Relaxed structures: NaSnF2Br

Films of NaSnF2Br with (010) faces were cut to different thicknesses. Each has the bulk's composition, and bare surfaces. Indices refer to the conventional cell of the ordered crystal (P21/m). The in-plane lattice was held at the bulk's, and all atoms relaxed.

NaSnF2Br (P21/m), relaxed in r2SCAN (GPAW):
{"group": "P2_1/m", "cell": {"a": 6.617, "b": 4.003, "c": 7.982, "beta": 101.98}, "sites": [["Br", "2e", 0.417, 0.25, 0.683], ["F", "2e", 0, 0.75, 0.6545], ["F", "2e", 0.0244, 0.25, 0.8906], ["Na", "2e", 0.1731, 0.75, 0.4159], ["Sn", "2e", 0.2067, 0.75, 0.8898]]}

The (010) surface of NaSnF2Br (P21/m), 4.0 Å film, relaxed in PBEsol (GPAW):
10
Lattice="7.8842 -0.0043 0 -1.384 6.4221 0 0 0 15.0223" pbc="T T F"
F 1.584 6.273 6.268
Sn -0.263 5.264 6.427
F 6.777 0.152 6.783
Na 3.482 5.281 6.894
Br 5.249 3.074 7.304
Br 1.251 3.344 7.718
Na 3.018 1.137 8.128
F -0.277 6.266 8.24
Sn 6.763 1.154 8.596
F 4.917 0.144 8.754

The (010) surface of NaSnF2Br (P21/m), 4.0 Å film, relaxed in r2SCAN (GPAW):
10
Lattice="7.9899 0.0134 0 -1.3881 6.4723 0 0 0 15.0223" pbc="T T F"
F 1.699 6.36 6.22
Sn -0.155 5.409 6.318
F 6.774 0.147 6.894
Na 3.526 5.286 6.936
Br 1.27 3.345 7.445
Br 5.332 3.141 7.577
Na 3.075 1.2 8.086
F -0.172 6.339 8.128
Sn 6.757 1.077 8.704
F 4.903 0.126 8.802

The (010) surface of NaSnF2Br (P21/m), 6.1 Å film, relaxed in PBEsol (GPAW):
15
Lattice="7.8842 -0.0043 0 -1.384 6.4221 0 0 0 17.0446" pbc="T T F"
F 7.174 -0.005 6.475
Sn -0.406 5.116 6.466
Br 5.115 2.867 6.611
F 2.595 0.024 6.679
Na 3.495 5.436 6.656
F 5.12 0.147 8.522
Na 3.112 1.276 8.522
Sn 6.766 1.472 8.522
Br 1.602 3.659 8.522
F -0.813 5.541 8.522
F 2.595 0.024 10.366
Br 5.115 2.867 10.434
Na 3.495 5.436 10.388
F 7.174 -0.005 10.569
Sn -0.406 5.116 10.579

The (010) surface of NaSnF2Br (P21/m), 8.1 Å film, relaxed in PBEsol (GPAW):
20
Lattice="7.8842 -0.0043 0 -1.384 6.4221 0 0 0 19.0669" pbc="T T F"
F 1.412 6.226 6.377
Br 4.896 2.706 6.557
Sn -0.299 5.067 6.636
Na 3.498 5.273 6.635
F 5.569 6.372 6.567
Sn 6.681 1.324 8.242
Na 2.997 1.024 8.398
Br 1.503 3.598 8.381
F -0.44 6.194 8.396
F 3.685 6.417 8.565
F 2.816 0.001 10.502
F 6.94 0.224 10.671
Br 4.997 2.82 10.686
Na 3.503 5.394 10.669
Sn -0.181 5.094 10.825
Na 3.002 1.145 12.431
Sn 6.8 1.351 12.431
F 0.932 0.046 12.5
Br 1.604 3.711 12.51
F 5.088 0.191 12.69
